Relaxed structures: Na2AgPbCl6

In Na2AgPbCl6, one Cl atom in 24 (site 2 of 2) was replaced by F, S or Te. All runs used one cell of 40 atoms, in which the atoms and the lattice relaxed.

F substituting for Cl (site 2 of 2) in Na2AgPbCl6 (R3), 1 in 24, relaxed in r2SCAN:
40
Lattice="-6.9191 4.0432 -6.2817 6.8975 4.0115 -6.2773 0.0163 -7.9402 -6.2063" pbc="T T T"
Na -0.014 0.033 -18.585
Na -3.385 -1.8 -15.593
Cl -1.404 2.033 -14.56
Cl 2.223 0.225 -14.485
Cl -0.899 -1.959 -14.387
Ag -0.01 0.163 -13.181
Na 0.174 -3.374 -12.163
Cl -5.796 -1.592 -11.473
Cl -2.021 -0.094 -11.527
Cl 4.891 0.029 -11.507
Cl 1.467 5.829 -11.483
Cl -2.432 -4.144 -11.436
Cl 4.316 -4.127 -11.387
Cl 1.045 1.767 -11.423
Cl -2.371 4.352 -11.411
F 1.077 -1.704 -10.995
Pb 3.212 -1.813 -10.09
Pb -3.443 -1.952 -10.027
Pb -0.021 3.914 -9.912
Na 0.051 -0.145 -9.623
Na 3.381 5.986 -9.466
Na 6.893 -0.02 -9.434
Cl -1.259 2.066 -8.268
Cl 5.807 2.282 -8.268
Cl -0.991 -6.137 -8.177
Cl 2.197 -3.693 -8.153
Cl -1.27 -2.129 -8.242
Cl -4.408 -0.016 -8.189
Cl -4.855 3.998 -8.245
Cl 2.402 0.083 -8.141
Cl 2.11 3.947 -8.022
Ag -3.404 1.984 -6.871
Ag 0.007 -3.893 -6.837
Ag 3.391 2.014 -6.798
Na -3.423 -1.966 -6.372
Na 3.534 -1.925 -6.359
Cl 0.984 -1.903 -4.985
Cl -2.143 0.158 -4.994
Cl 1.18 1.864 -4.951
Pb 0.016 0.03 -3.584

F substituting for Cl (site 2 of 2) in Na2AgPbCl6 (R3), 1 in 24, relaxed in PBEsol:
40
Lattice="-6.8875 4.024 -6.2362 6.8349 3.9844 -6.2026 0.0076 -7.9095 -6.1563" pbc="T T T"
Na -3.432 -1.869 -15.421
Cl -1.433 1.985 -14.374
Cl 2.13 0.253 -14.331
Cl -0.862 -1.943 -14.247
Ag -0.053 0.151 -13.061
Na -3.424 2.08 -12.424
Na -0.066 7.934 -12.403
Na 0.228 -3.422 -11.992
Cl -1.993 -0.189 -11.436
Cl 4.765 -0.101 -11.395
Cl 0.898 1.784 -11.351
Cl 1.397 5.788 -11.36
Cl -2.475 -4.071 -11.323
Cl 4.238 -4.052 -11.279
Cl -5.771 -1.624 -11.346
Cl -2.313 4.37 -11.304
F 1.144 -1.712 -10.846
Pb -3.467 -1.944 -9.912
Pb 3.227 -1.861 -9.904
Pb -0.025 3.932 -9.813
Na 0.05 -0.163 -9.472
Na 6.792 0.035 -9.278
Cl -1.324 -2.182 -8.161
Cl -4.369 0.004 -8.154
Cl -1.295 2.129 -8.212
Cl -0.925 -5.977 -8.071
Cl 2.14 -3.691 -8.085
Cl 2.456 0.082 -8.076
Cl 5.56 2.258 -8.136
Cl -4.747 3.816 -8.146
Cl 2.097 3.882 -8.021
Ag -3.421 2.012 -6.796
Ag -0.026 -3.937 -6.744
Ag 3.383 2.022 -6.71
Na -3.422 -1.923 -6.247
Cl 0.882 -2.105 -5.113
Cl -2.256 0.318 -5.139
Cl 1.343 1.93 -5.057
Pb 0.006 0.026 -3.658
Na -3.431 1.987 -3.137

S substituting for Cl (site 2 of 2) in Na2AgPbCl6 (R3), 1 in 24, relaxed in r2SCAN:
40
Lattice="-6.8434 3.9413 -6.1934 6.9798 4.0169 -6.2973 0.0037 -8.0475 -6.3017" pbc="T T T"
Cl -1.377 1.76 -14.607
Cl 2.352 0.147 -14.479
Cl -0.773 -2.15 -14.439
Ag 0.236 -0.21 -12.993
Na 3.51 1.987 -12.566
Na -3.36 1.907 -12.484
Cl -2.429 -4.224 -11.41
Cl -5.74 -1.791 -11.413
Cl -1.933 -0.229 -11.433
Cl 0.978 1.813 -11.448
Cl -2.178 4.253 -11.404
Cl 1.491 5.891 -11.375
Cl 4.509 -4.024 -11.329
S 1.191 -1.829 -11.278
Cl 4.761 -0.162 -11.281
Pb -3.397 -2.08 -9.966
Pb 3.356 -2.015 -10.045
Pb 0.146 3.965 -9.964
Na -3.405 -6.058 -9.424
Na 6.921 -0.008 -9.438
Na -3.29 5.956 -9.352
Na 0.028 -0.048 -9.333
Cl 2.388 -3.825 -8.293
Cl -0.902 -6.054 -8.23
Cl 2.561 -0.188 -8.222
Cl -4.36 -0.099 -8.202
Cl -1.118 2.188 -8.205
Cl 5.789 2.232 -8.183
Cl 2.312 3.806 -8.218
Cl -1.283 -2.216 -8.12
Cl -4.628 3.826 -8.126
Ag 0.009 -4.046 -6.86
Ag 3.568 2.016 -6.859
Ag -3.392 1.958 -6.808
Na 0.003 -7.999 -6.335
Na 0.101 3.914 -6.272
Cl 0.913 -2.228 -5.187
Cl -2.325 0.23 -5.15
Cl 1.535 1.849 -5.207
Pb 0.052 -0.006 -3.728

S substituting for Cl (site 2 of 2) in Na2AgPbCl6 (R3), 1 in 24, relaxed in PBEsol:
40
Lattice="-6.8101 3.8968 -6.1031 6.9719 4.0002 -6.2161 -0.008 -8.0252 -6.2406" pbc="T T T"
Na -3.299 -2.109 -15.424
Na 0.107 3.828 -15.341
Cl -1.292 1.577 -14.371
Cl -0.751 -2.143 -14.285
Cl 2.336 0.149 -14.281
Ag 0.155 -0.139 -12.9
Na 3.524 1.948 -12.351
Na -3.334 1.865 -12.333
Cl -2.475 -4.243 -11.286
Cl 4.416 -4.068 -11.274
Cl -5.679 -1.81 -11.274
Cl -1.919 -0.284 -11.296
Cl 0.947 1.801 -11.312
Cl -2.161 4.223 -11.257
Cl 1.546 5.794 -11.252
S 1.128 -1.704 -11.246
Cl 4.863 -0.228 -11.19
Pb 3.314 -2.005 -10.004
Pb -3.369 -2.105 -9.824
Pb 0.147 3.936 -9.826
Na -3.395 -6.066 -9.266
Na 0.05 -0.05 -9.17
Cl -0.843 -6.037 -8.15
Cl 2.29 -3.771 -8.224
Cl 2.661 -0.145 -8.154
Cl -4.278 -0.108 -8.086
Cl -1.141 2.192 -8.079
Cl 5.759 2.23 -8.079
Cl 2.304 3.743 -8.105
Cl -1.265 -2.261 -8.013
Cl -4.603 3.735 -8.009
Ag 0.027 -4.052 -6.772
Ag 3.564 1.996 -6.767
Ag -3.362 1.925 -6.705
Na -0.012 -7.985 -6.229
Na 0.103 3.923 -6.137
Cl 1.534 1.783 -5.168
Cl 0.891 -2.244 -5.125
Cl -2.279 0.242 -5.093
Pb 0.065 -0.035 -3.676
